Relaxed structures: BaSr3S4

In BaSr3S4, every Sr atom was replaced by Ca or Pb. Each began in the structure of BaSr3S4, and the atoms and the lattice relaxed within its symmetry.

BaSr3S4 (P4/mmm), relaxed in PBEsol (Quantum ESPRESSO):
{"group": "P4/mmm", "cell": {"a": 4.301, "c": 12.131}, "sites": [["Ba", "1a", 0, 0, 0], ["S", "1c", 0.5, 0.5, 0], ["S", "1d", 0.5, 0.5, 0.5], ["S", "2g", 0, 0, 0.257], ["Sr", "1b", 0, 0, 0.5], ["Sr", "2h", 0.5, 0.5, 0.2547]]}

BaSr3S4 (P4/mmm), relaxed in MS0 (VASP):
{"group": "P4/mmm", "cell": {"a": 4.363, "c": 12.315}, "sites": [["Ba", "1a", 0, 0, 0], ["S", "1c", 0.5, 0.5, 0], ["S", "1d", 0.5, 0.5, 0.5], ["S", "2g", 0, 0, 0.2567], ["Sr", "1b", 0, 0, 0.5], ["Sr", "2h", 0.5, 0.5, 0.2546]]}

BaSr3S4 (P4/mmm), relaxed in AM05 (SIESTA):
{"group": "P4/mmm", "cell": {"a": 4.327, "c": 12.208}, "sites": [["Ba", "1a", 0, 0, 0], ["S", "1c", 0.5, 0.5, 0], ["S", "1d", 0.5, 0.5, 0.5], ["S", "2g", 0, 0, 0.2567], ["Sr", "1b", 0, 0, 0.5], ["Sr", "2h", 0.5, 0.5, 0.2546]]}

BaCa3S4 (P4/mmm), relaxed in PBEsol (Quantum ESPRESSO):
{"group": "P4/mmm", "cell": {"a": 4.163, "c": 11.627}, "sites": [["Ba", "1a", 0, 0, 0], ["Ca", "1b", 0, 0, 0.5], ["Ca", "2h", 0.5, 0.5, 0.2601], ["S", "1c", 0.5, 0.5, 0], ["S", "1d", 0.5, 0.5, 0.5], ["S", "2g", 0, 0, 0.2636]]}

BaCa3S4 (P4/mmm), relaxed in r2SCAN (VASP):
{"group": "P4/mmm", "cell": {"a": 4.209, "c": 11.776}, "sites": [["Ba", "1a", 0, 0, 0], ["Ca", "1b", 0, 0, 0.5], ["Ca", "2h", 0.5, 0.5, 0.2601], ["S", "1c", 0.5, 0.5, 0], ["S", "1d", 0.5, 0.5, 0.5], ["S", "2g", 0, 0, 0.2634]]}

BaCa3S4 (P4/mmm), relaxed in MS0 (VASP):
{"group": "P4/mmm", "cell": {"a": 4.217, "c": 11.812}, "sites": [["Ba", "1a", 0, 0, 0], ["Ca", "1b", 0, 0, 0.5], ["Ca", "2h", 0.5, 0.5, 0.259], ["S", "1c", 0.5, 0.5, 0], ["S", "1d", 0.5, 0.5, 0.5], ["S", "2g", 0, 0, 0.2628]]}

BaPb3S4 (P4/mmm), unstable to distortion according to a learned potential, relaxed in r2SCAN (VASP):
{"group": "P4/mmm", "cell": {"a": 4.313, "c": 12.193}, "sites": [["Ba", "1a", 0, 0, 0], ["Pb", "1b", 0, 0, 0.5], ["Pb", "2h", 0.5, 0.5, 0.2561], ["S", "1c", 0.5, 0.5, 0], ["S", "1d", 0.5, 0.5, 0.5], ["S", "2g", 0, 0, 0.2583]]}

BaPb3S4 (P4/mmm), unstable to distortion according to a learned potential, relaxed in MS0 (VASP):
{"group": "P4/mmm", "cell": {"a": 4.309, "c": 12.193}, "sites": [["Ba", "1a", 0, 0, 0], ["Pb", "1b", 0, 0, 0.5], ["Pb", "2h", 0.5, 0.5, 0.2565], ["S", "1c", 0.5, 0.5, 0], ["S", "1d", 0.5, 0.5, 0.5], ["S", "2g", 0, 0, 0.2586]]}

BaPb3S4 (P4/mmm), unstable to distortion according to a learned potential, relaxed in AM05 (SIESTA):
{"group": "P4/mmm", "cell": {"a": 4.29, "c": 12.137}, "sites": [["Ba", "1a", 0, 0, 0], ["Pb", "1b", 0, 0, 0.5], ["Pb", "2h", 0.5, 0.5, 0.2551], ["S", "1c", 0.5, 0.5, 0], ["S", "1d", 0.5, 0.5, 0.5], ["S", "2g", 0, 0, 0.2574]]}

BaCa3S4 (P4/mmm), held on the lattice of BaSr3S4, relaxed in PBEsol (Quantum ESPRESSO):
{"group": "P4/mmm", "cell": {"a": 4.301, "c": 12.131}, "sites": [["Ba", "1a", 0, 0, 0], ["Ca", "1b", 0, 0, 0.5], ["Ca", "2h", 0.5, 0.5, 0.2648], ["S", "1c", 0.5, 0.5, 0], ["S", "1d", 0.5, 0.5, 0.5], ["S", "2g", 0, 0, 0.2661]]}

BaCa3S4 (P4/mmm), held on the lattice of BaSr3S4, relaxed in r2SCAN (VASP):
{"group": "P4/mmm", "cell": {"a": 4.355, "c": 12.289}, "sites": [["Ba", "1a", 0, 0, 0], ["Ca", "1b", 0, 0, 0.5], ["Ca", "2h", 0.5, 0.5, 0.2648], ["S", "1c", 0.5, 0.5, 0], ["S", "1d", 0.5, 0.5, 0.5], ["S", "2g", 0, 0, 0.2661]]}

BaCa3S4 (P4/mmm), held on the lattice of BaSr3S4, relaxed in MS0 (VASP):
{"group": "P4/mmm", "cell": {"a": 4.363, "c": 12.316}, "sites": [["Ba", "1a", 0, 0, 0], ["Ca", "1b", 0, 0, 0.5], ["Ca", "2h", 0.5, 0.5, 0.2645], ["S", "1c", 0.5, 0.5, 0], ["S", "1d", 0.5, 0.5, 0.5], ["S", "2g", 0, 0, 0.2658]]}
